Relaxed structures from a DFT study of interstitial Co in BN (P63/mmc)

They can include metastable forms and reference structures, such as a clean host or a free molecule. Learned potentials proposed many of the starting structures, and made any amorphous part.

A periodic cell (B48CoN48, charge -1), relaxed in HSE06:
97
Lattice="3.7508 -6.4965 6.5286 -7.5016 0 6.5286 -5.001 -8.662 0" pbc="T T T"
N -4.994 -5.771 1.634
B -3.741 -9.374 1.668
N -6.242 -7.936 1.739
N -3.728 -7.926 1.731
B -4.992 -7.217 1.674
B -2.487 -7.209 1.673
N -2.489 -5.765 1.656
B -3.745 -5.052 1.651
B -1.24 -5.04 1.652
N -3.753 -3.614 1.678
N -1.244 -3.6 1.685
B -2.509 -2.888 1.744
B 0.01 -2.879 1.665
N 0.011 -1.434 1.736
B -1.293 -0.746 1.68
N -2.54 -1.466 1.854
B -4.997 -1.433 4.818
B -3.754 -12.268 4.88
N -5.006 -11.54 4.9
N -2.497 -11.542 4.864
B -7.499 -10.102 4.897
B -4.999 -10.101 4.909
B -2.495 -10.105 4.893
N -8.741 -9.378 4.869
N -6.248 -9.381 4.921
N -3.747 -9.381 4.913
N -1.246 -9.378 4.901
B -8.745 -7.937 4.857
B -6.248 -7.94 4.906
B -3.747 -7.939 4.914
B -1.244 -7.934 4.916
N -7.494 -7.217 4.891
N -4.997 -7.218 4.913
N -2.499 -7.215 4.917
N 0 -7.21 4.913
B -7.497 -5.775 4.885
B -4.999 -5.775 4.904
B -2.501 -5.771 4.913
B 0.003 -5.761 4.901
N -6.246 -5.059 4.889
N -3.751 -5.05 4.909
N -1.257 -5.046 4.907
N 1.233 -5.032 4.883
B -6.253 -3.611 4.875
B -3.755 -3.604 4.901
B -1.253 -3.604 4.908
N -4.998 -2.885 4.872
N -2.502 -2.884 4.913
Co 3.159 -6.846 6.505
N -6.241 -12.267 8.136
B -7.49 -11.542 8.132
B -4.991 -11.545 8.143
N -9.988 -10.097 8.148
N -7.489 -10.098 8.136
N -4.994 -10.101 8.14
B -8.74 -9.375 8.148
B -6.24 -9.375 8.14
B -3.744 -9.378 8.149
N -6.241 -7.931 8.142
N -3.745 -7.936 8.136
B -4.99 -7.21 8.145
N -4.991 -5.767 8.132
N -2.492 -5.769 8.142
B -6.238 -5.043 8.15
B -3.74 -5.045 8.142
N -3.739 -3.6 8.128
B -4.989 -2.877 8.14
B -3.743 -13.713 8.191
N -3.744 -12.269 8.155
B -2.492 -11.548 8.155
N -2.497 -10.104 8.155
B -1.249 -9.383 8.187
N -8.736 -7.931 8.167
N -1.256 -7.942 8.19
B -7.489 -7.208 8.154
B -2.497 -7.214 8.162
N -7.49 -5.764 8.156
N 0.007 -5.776 8.2
B -1.239 -5.051 8.156
N -6.241 -3.599 8.151
B -0.006 -7.226 8.262
N -8.728 -13.688 11.243
B -7.488 -14.427 11.278
N -6.235 -13.705 11.34
B -8.741 -12.267 11.332
N -5.002 -7.215 11.257
N -2.469 -7.206 11.25
B -6.244 -12.266 11.371
N -4.994 -11.551 11.402
N -7.491 -11.538 11.37
B -7.491 -10.098 11.416
B -4.988 -10.104 11.411
N -6.244 -9.381 11.428
N -3.742 -9.406 11.401
B -6.245 -7.933 11.417
B -3.74 -7.935 11.469
B -4.991 -5.765 11.468

A periodic cell (B48CoN48, charge -2, net moment 1 μB), relaxed in HSE06:
97
Lattice="3.7508 -6.4965 6.5286 -7.5016 0 6.5286 -5.001 -8.662 0" pbc="T T T"
B -3.786 -9.338 1.503
N -4.996 -5.761 1.732
N -2.49 -5.76 1.715
B -3.745 -5.048 1.704
B -1.244 -5.041 1.672
N -3.754 -3.609 1.677
N -1.25 -3.607 1.69
B -2.505 -2.884 1.717
B 0.005 -2.877 1.69
B -1.273 -0.728 1.667
B -4.989 -7.209 1.809
B -2.498 -7.207 1.757
N -2.536 -1.459 1.78
N 0.004 -1.455 1.805
N -6.248 -7.918 1.872
N -3.726 -7.902 1.865
N -8.749 -9.374 4.847
B -6.256 -3.614 4.821
N -5.003 -2.883 4.835
B -5.006 -1.428 4.769
B -3.749 -12.272 4.944
N -5.004 -11.541 4.944
N -2.5 -11.536 4.883
B -7.504 -10.094 4.892
B -5.001 -10.099 4.923
B -2.502 -10.1 4.905
N -6.252 -9.376 4.931
N -3.753 -9.374 4.939
N -1.252 -9.371 4.896
B -8.754 -7.933 4.856
B -6.254 -7.935 4.921
B -3.751 -7.933 4.936
B -1.248 -7.926 4.932
N -7.502 -7.213 4.907
N -5.003 -7.214 4.941
N -0.004 -7.206 4.936
B -7.503 -5.772 4.877
B -5.002 -5.773 4.91
B -2.499 -5.764 4.942
N -6.248 -5.059 4.877
N -3.753 -5.046 4.918
N -1.25 -5.042 4.95
B -3.758 -3.598 4.894
B -1.252 -3.599 4.938
N -2.504 -2.877 4.912
N -2.503 -7.207 4.958
B 0.016 -5.759 4.97
N 1.254 -5.038 5.006
Co 3.415 -7.024 6.529
N -9.996 -10.094 8.034
N -6.242 -12.269 8.136
B -7.494 -11.545 8.106
N -7.493 -10.101 8.106
N -4.996 -10.102 8.134
B -8.757 -9.381 8.097
B -6.246 -9.379 8.121
B -3.745 -9.38 8.145
N -6.243 -7.936 8.117
N -3.747 -7.938 8.117
B -7.498 -7.213 8.149
B -4.993 -7.213 8.123
B -2.499 -7.215 8.136
N -4.991 -5.772 8.113
N -2.494 -5.771 8.121
B -6.24 -5.042 8.133
B -3.743 -5.044 8.122
N -6.241 -3.606 8.122
N -3.742 -3.601 8.087
B -4.996 -2.864 8.077
N -3.745 -12.263 8.211
B -4.991 -11.546 8.156
B -2.493 -11.544 8.205
N -2.498 -10.101 8.158
B -1.248 -9.382 8.175
N -8.741 -7.934 8.161
N -1.257 -7.94 8.158
B -0.004 -7.225 8.227
N -7.491 -5.769 8.166
N 0.006 -5.774 8.213
B -1.238 -5.054 8.155
B -3.736 -13.711 8.279
B -7.5 -14.424 11.248
N -8.733 -13.677 11.182
N -2.481 -7.205 11.174
N -6.244 -13.703 11.324
B -8.746 -12.265 11.291
N -7.496 -11.532 11.34
B -4.996 -10.107 11.344
N -3.747 -9.419 11.284
N -5.015 -7.221 11.257
B -6.253 -12.264 11.351
N -5.001 -11.551 11.377
B -7.495 -10.095 11.387
N -6.25 -9.381 11.372
B -3.742 -7.958 11.405
B -6.246 -7.93 11.376
B -4.949 -5.78 11.54

A periodic cell (B48CoN48, net moment 1 μB), relaxed in DD-RSH-CAM:
97
Lattice="3.7508 -6.4965 6.5286 -7.5016 0 6.5286 -5.001 -8.662 0" pbc="T T T"
N -3.755 -7.943 1.747
B -2.492 -7.212 1.673
N -5.001 -5.764 1.736
N -2.501 -5.774 1.662
B -1.247 -5.053 1.655
B -3.751 -5.049 1.687
N -3.75 -3.609 1.671
N -1.247 -3.609 1.693
B -2.502 -2.893 1.716
B 0.007 -2.903 1.722
B -3.726 -9.394 1.797
B -5.005 -7.197 1.785
N -2.51 -1.453 1.788
N 0.009 -1.449 1.819
N -6.256 -7.946 1.883
B -1.27 -0.74 1.865
B -3.755 -12.273 4.838
N -2.497 -11.547 4.816
N 1.236 -5.037 4.824
N -5.007 -11.544 4.889
B -7.508 -10.107 4.92
B -5.002 -10.107 4.917
B -2.496 -10.112 4.872
N -8.759 -9.383 4.895
N -6.256 -9.385 4.93
N -3.749 -9.386 4.912
N -1.247 -9.382 4.866
B -8.751 -7.939 4.864
B -6.25 -7.942 4.928
B -3.748 -7.943 4.925
B -1.244 -7.938 4.883
N -7.5 -7.221 4.907
N -4.999 -7.221 4.931
N -2.5 -7.219 4.91
N 0.002 -7.216 4.856
B -7.5 -5.778 4.884
B -5 -5.778 4.919
B -2.501 -5.774 4.908
B 0.007 -5.762 4.853
N -6.25 -5.057 4.896
N -3.753 -5.052 4.915
N -1.256 -5.05 4.888
B -6.252 -3.617 4.856
B -3.757 -3.609 4.911
B -1.254 -3.608 4.903
N -5.008 -2.883 4.886
N -2.508 -2.887 4.919
B -5.009 -1.44 4.869
Co 3.533 -6.555 6.636
N -6.246 -12.268 8.138
B -7.496 -11.545 8.133
N -7.496 -10.101 8.139
N -4.998 -10.103 8.135
B -6.246 -9.377 8.132
B -3.749 -9.379 8.141
N -6.25 -7.934 8.131
N -3.748 -7.936 8.13
B -7.498 -7.213 8.147
B -4.998 -7.212 8.131
B -2.499 -7.214 8.135
N -4.998 -5.771 8.124
N -2.494 -5.772 8.126
B -3.747 -5.05 8.139
N -3.745 -3.605 8.128
N -3.747 -12.272 8.207
B -4.997 -11.546 8.155
B -2.501 -11.542 8.212
N -9.989 -10.107 8.231
N -2.5 -10.101 8.166
B -8.742 -9.381 8.178
B -1.25 -9.381 8.179
N -8.752 -7.936 8.167
N -1.25 -7.938 8.172
B -0.003 -7.219 8.233
N -7.5 -5.771 8.153
N 0.003 -5.775 8.212
B -6.245 -5.053 8.158
B -1.246 -5.049 8.152
N -6.245 -3.607 8.186
B -4.99 -2.889 8.184
B -3.758 -13.71 8.268
N -8.722 -13.68 11.083
B -7.497 -14.405 11.211
B -8.739 -12.263 11.226
N -6.239 -13.709 11.305
B -6.247 -12.265 11.326
N -7.49 -11.539 11.305
B -5.002 -10.112 11.345
N -6.247 -9.386 11.35
N -3.749 -9.4 11.315
B -3.765 -7.963 11.26
B -6.251 -7.944 11.328
N -4.999 -7.236 11.266
N -2.515 -7.206 11.331
N -4.996 -11.552 11.377
B -7.497 -10.104 11.357
B -4.974 -5.744 11.47

A periodic cell (B48CoN48, charge -1), relaxed in DD-RSH-CAM:
97
Lattice="3.7508 -6.4965 6.5286 -7.5016 0 6.5286 -5.001 -8.662 0" pbc="T T T"
B -1.297 -0.75 1.598
B -3.739 -9.377 1.682
N -6.239 -7.93 1.715
N -3.728 -7.927 1.741
B -4.993 -7.216 1.686
B -2.487 -7.209 1.683
N -4.994 -5.771 1.655
N -2.489 -5.766 1.663
B -3.746 -5.052 1.663
B -1.24 -5.041 1.652
N -3.756 -3.616 1.68
N -1.243 -3.601 1.674
B -2.51 -2.889 1.727
B 0.012 -2.879 1.658
N 0.019 -1.436 1.712
N -2.545 -1.469 1.81
B -4.997 -1.432 4.824
B -3.756 -12.27 4.882
N -5.007 -11.541 4.893
N -2.498 -11.544 4.871
B -7.5 -10.102 4.882
B -5.001 -10.102 4.897
B -2.496 -10.107 4.893
N -8.741 -9.377 4.861
N -6.248 -9.381 4.905
N -3.747 -9.382 4.905
N -1.246 -9.379 4.898
B -8.743 -7.936 4.851
B -6.246 -7.941 4.894
B -3.747 -7.94 4.907
B -1.244 -7.935 4.908
N -7.492 -7.217 4.882
N -4.996 -7.219 4.905
N -2.498 -7.216 4.915
N 0 -7.211 4.895
B -7.497 -5.775 4.883
B -4.999 -5.775 4.9
B -2.502 -5.771 4.909
B 0.001 -5.761 4.895
N -6.246 -5.059 4.889
N -3.752 -5.051 4.906
N -1.259 -5.047 4.902
N 1.229 -5.032 4.887
B -6.254 -3.611 4.882
B -3.756 -3.604 4.895
B -1.254 -3.604 4.899
N -4.999 -2.884 4.875
N -2.503 -2.884 4.9
Co 3.206 -6.807 6.494
N -6.242 -12.266 8.143
B -7.491 -11.543 8.141
B -4.992 -11.545 8.148
N -7.489 -10.098 8.143
N -4.995 -10.101 8.145
B -6.241 -9.375 8.145
N -6.242 -7.931 8.15
N -3.747 -7.936 8.147
N -4.991 -5.767 8.143
N -3.739 -3.601 8.139
B -3.742 -13.712 8.182
N -3.745 -12.267 8.159
B -2.493 -11.547 8.165
N -9.986 -10.098 8.172
N -2.5 -10.105 8.161
B -8.739 -9.376 8.162
B -3.746 -9.378 8.154
B -1.251 -9.384 8.191
N -8.737 -7.932 8.174
N -1.26 -7.943 8.196
B -7.491 -7.208 8.16
B -4.991 -7.21 8.152
B -2.5 -7.214 8.172
B -0.008 -7.228 8.248
N -7.49 -5.765 8.161
N -2.492 -5.769 8.155
N 0.007 -5.775 8.19
B -1.239 -5.051 8.16
B -6.239 -5.044 8.157
B -3.741 -5.046 8.153
N -6.239 -3.601 8.16
B -4.989 -2.878 8.155
B -7.486 -14.425 11.296
N -8.726 -13.689 11.267
N -6.233 -13.704 11.343
B -8.74 -12.269 11.346
N -5.003 -7.217 11.261
N -2.469 -7.204 11.273
B -6.242 -12.265 11.374
N -4.993 -11.551 11.402
N -7.49 -11.538 11.379
B -7.491 -10.099 11.412
B -4.987 -10.105 11.411
N -6.245 -9.38 11.413
N -3.743 -9.406 11.412
B -6.247 -7.934 11.404
B -3.748 -7.934 11.468
B -4.997 -5.771 11.475
